Relaxed structures: WMoSe4

In WMoSe4, one Mo atom in 4 was replaced by Al, Cr or Re. All runs used one cell of 24 atoms, in which the atoms and the lattice relaxed.

Al substituting for Mo in WMoSe4 (P-6m2), 1 in 4, relaxed in PBE+D3(BJ) (GPAW):
{"group": "P-6m2", "cell": {"a": 6.621, "c": 12.652}, "sites": [["Al", "1a", 0, 0, 0], ["Mo", "3j", 0.5008, 0.0017, 0], ["Se", "2g", 0, 0, 0.3679], ["Se", "2i", "2/3", "1/3", 0.1319], ["Se", "6n", 0.0002, 0.5001, 0.3677], ["Se", "6n", 0.1667, 0.3335, 0.1308], ["W", "1f", "2/3", "1/3", 0.5], ["W", "3k", 0.1666, 0.3332, 0.5]]}

Cr substituting for Mo in WMoSe4 (P-6m2), 1 in 4, relaxed in PBE+D3(BJ) (GPAW) (doubtful):
{"group": "P-6m2", "cell": {"a": 6.533, "c": 12.722}, "sites": [["Cr", "1a", 0, 0, 0], ["Mo", "3j", 0.501, 0.002, 0], ["Se", "2g", 0, 0, 0.3673], ["Se", "2i", "2/3", "1/3", 0.1326], ["Se", "6n", 0.0002, 0.5001, 0.3671], ["Se", "6n", 0.1618, 0.3236, 0.1281], ["W", "1f", "2/3", "1/3", 0.5], ["W", "3k", 0.1667, 0.3333, 0.5]]}

Re substituting for Mo in WMoSe4 (P-6m2), 1 in 4, spin-polarized, relaxed in PBE+D3(BJ) (GPAW):
{"group": "P-6m2", "cell": {"a": 6.529, "c": 12.719}, "sites": [["Mo", "3j", 0.5017, 0.0034, 0], ["Re", "1a", 0, 0, 0], ["Se", "2g", 0, 0, 0.3669], ["Se", "2i", "2/3", "1/3", 0.1339], ["Se", "6n", 0.0001, 0.5001, 0.367], ["Se", "6n", 0.1658, 0.3317, 0.132], ["W", "1f", "2/3", "1/3", 0.5], ["W", "3k", 0.1665, 0.3331, 0.5]]}
